MgTaRuPt (F-43m)

This crystal was derived from MgTaRuIr (F-43m) by replacing Ir by Pt.

How was it computed?
Structure relaxed by r2SCAN in the program VASP. Also run on that structure: RPA@r2SCAN (VASP). Relaxed separately: the hybrid HSE06 (VASP) and PBEsol (VASP).

Computing times, on virtual CPUs of a shared Intel Xeon server
Method | k-points | One run
r2SCAN (VASP) | 10×10×10 | not given
PBEsol (VASP) | 10×10×10 | not given
HSE06 (VASP) | 10×10×10 | not given
RPA@r2SCAN (VASP) | n/a | not given
PBEsol+DMFT (w2dynamics) | 16×16×16 | 4.5 min on 8 CPUs
One run is the wall time to compute the 4-atom cell from scratch, at fixed geometry with those k-points, plus any analysis of its bands, orbitals and charges, which differs between methods. HSE06 (VASP) takes its exact exchange from every second k-point along each axis. The RPA's time for a cell covers about twenty starts of its program, on the primitive cell and several k-meshes, which count as one run. DMFT's k-points and times are for primitive cells, which can have fewer atoms, and one run covers its bands and all the iterations of its loop.

A machine-learned potential finds that this structure, once disturbed, distorts and gains at least 24 meV per atom. The RPA's numerical error is about 5 meV per atom in a crystal with a clear gap and 15 in one without, or at times three times that, so it doesn't resolve smaller differences. The Fermi velocity is from interpolated bands, which at times puts it 10 to 20% too low. HSE06 tends to make a metal's bands too wide and its moments too large, so a GGA is often nearer to measurement. The density of states is a broadened average over interpolated bands, and can be 20% or more from the value at the Fermi level itself.

Where are the atoms?
The crystal is cubic (F-43m). Its primitive cell in POSCAR format:
MgTaRuPt
1.0
0 3.1498 3.1498
3.1498 0 3.1498
3.1498 3.1498 0
Mg Ru Ta Pt
1 1 1 1
Direct
0 0 0
0.75 0.75 0.75
0.5 0.5 0.5
0.25 0.25 0.25

What does the calculation predict?
Property | r2SCAN | HSE06 | PBEsol | RPA@r2SCAN
Formation energy (eV/atom) | −0.532 | −0.608 | −0.441 | −0.468
Volume per atom (Å³) | 15.63 | 15.46 | 15.41 | n/a
Density of states at E_F (states/eV per atom) | 0.74 | 0.61 | 0.78 | n/a
Highest phonon at Γ (cm⁻¹) | n/a | n/a | 315 | n/a
Mean Fermi velocity (10⁵ m/s) | 3.5 | 4.5 | 3.2 | n/a

It has no band gap in r2SCAN, and the states at the Fermi level are mainly Ru d, Pt d and Ta d. It has none in HSE06 either. Dynamical mean-field theory (PBEsol+DMFT in w2dynamics; U = 4.7 eV and J = 0.62 eV on Ru d) describes the paramagnet at 600 K. Such results depend on U and J. The paramagnet is a Fermi liquid. It has a mass enhancement of 1.1 and no large unscreened d moment.

What is known of its stability?
At 0 K, r2SCAN finds it unstable against strain.